Relaxed structures: YFe4Cu3O12

In YFe4Cu3O12, one Fe atom in 8 was replaced by Mn or Ir. All runs used one cell of 40 atoms, in which the atoms and the lattice relaxed.

YFe4Cu3O12 (Im-3), spin-polarized, relaxed in r2SCAN (doubtful):
{"group": "Im-3", "cell": {"a": 7.281}, "sites": [["Cu", "6b", 0, 0, 0.5], ["Fe", "8c", 0.25, 0.25, 0.25], ["O", "24g", 0, 0.1752, 0.301], ["Y", "2a", 0, 0, 0]]}

YFe4Cu3O12 (Im-3), spin-polarized, relaxed in PBEsol (doubtful):
{"group": "Im-3", "cell": {"a": 7.087}, "sites": [["Cu", "6b", 0, 0, 0.5], ["Fe", "8c", 0.25, 0.25, 0.25], ["O", "24g", 0, 0.177, 0.3006], ["Y", "2a", 0, 0, 0]]}

Mn substituting for Fe in YFe4Cu3O12 (Im-3), 1 in 8, spin-polarized, relaxed in r2SCAN (doubtful):
{"group": "R-3", "cell": {"a": 10.318, "c": 12.55}, "sites": [["Cu", "18f", 0.0004, 0.4967, 0.2479], ["Fe", "3b", 0, 0, 0.5], ["Fe", "9d", 0, 0.5, 0.5], ["Fe", "9e", 0, 0.5, 0], ["Mn", "3a", 0, 0, 0], ["O", "18f", 0.0105, 0.1518, 0.4119], ["O", "18f", 0.0152, 0.1548, 0.9093], ["O", "18f", 0.0374, 0.2584, 0.7064], ["O", "18f", 0.0455, 0.2602, 0.2116], ["Y", "6c", 0, 0, 0.2503]]}

Mn substituting for Fe in YFe4Cu3O12 (Im-3), 1 in 8, spin-polarized, relaxed in PBEsol (doubtful):
{"group": "R-3", "cell": {"a": 10.029, "c": 12.301}, "sites": [["Cu", "18f", 0.0005, 0.5002, 0.7499], ["Fe", "3a", 0, 0, 0], ["Fe", "9d", 0, 0.5, 0.5], ["Fe", "9e", 0, 0.5, 0], ["Mn", "3b", 0, 0, 0.5], ["O", "18f", 0.0173, 0.8583, 0.4088], ["O", "18f", 0.018, 0.8588, 0.9091], ["O", "18f", 0.0409, 0.7815, 0.7088], ["O", "18f", 0.0416, 0.7822, 0.209], ["Y", "6c", 0, 0, 0.249]]}

Ir substituting for Fe in YFe4Cu3O12 (Im-3), 1 in 8, spin-polarized, relaxed in r2SCAN:
{"group": "R-3", "cell": {"a": 10.373, "c": 12.602}, "sites": [["Cu", "18f", 0.0045, 0.4984, 0.2464], ["Fe", "3b", 0, 0, 0.5], ["Fe", "9d", 0, 0.5, 0.5], ["Fe", "9e", 0, 0.5, 0], ["Ir", "3a", 0, 0, 0], ["O", "18f", 0.0114, 0.151, 0.4122], ["O", "18f", 0.0125, 0.1582, 0.9074], ["O", "18f", 0.0378, 0.2579, 0.7055], ["O", "18f", 0.0456, 0.2602, 0.2113], ["Y", "6c", 0, 0, 0.2558]]}

Ir substituting for Fe in YFe4Cu3O12 (Im-3), 1 in 8, spin-polarized, relaxed in PBEsol (doubtful):
{"group": "R-3", "cell": {"a": 10.093, "c": 12.378}, "sites": [["Cu", "18f", 0.0046, 0.5022, 0.748], ["Fe", "3a", 0, 0, 0], ["Fe", "9d", 0, 0.5, 0.5], ["Fe", "9e", 0, 0.5, 0], ["Ir", "3b", 0, 0, 0.5], ["O", "18f", 0.0143, 0.8526, 0.4035], ["O", "18f", 0.0197, 0.8605, 0.9091], ["O", "18f", 0.041, 0.7805, 0.7095], ["O", "18f", 0.0421, 0.782, 0.208], ["Y", "6c", 0, 0, 0.2453]]}
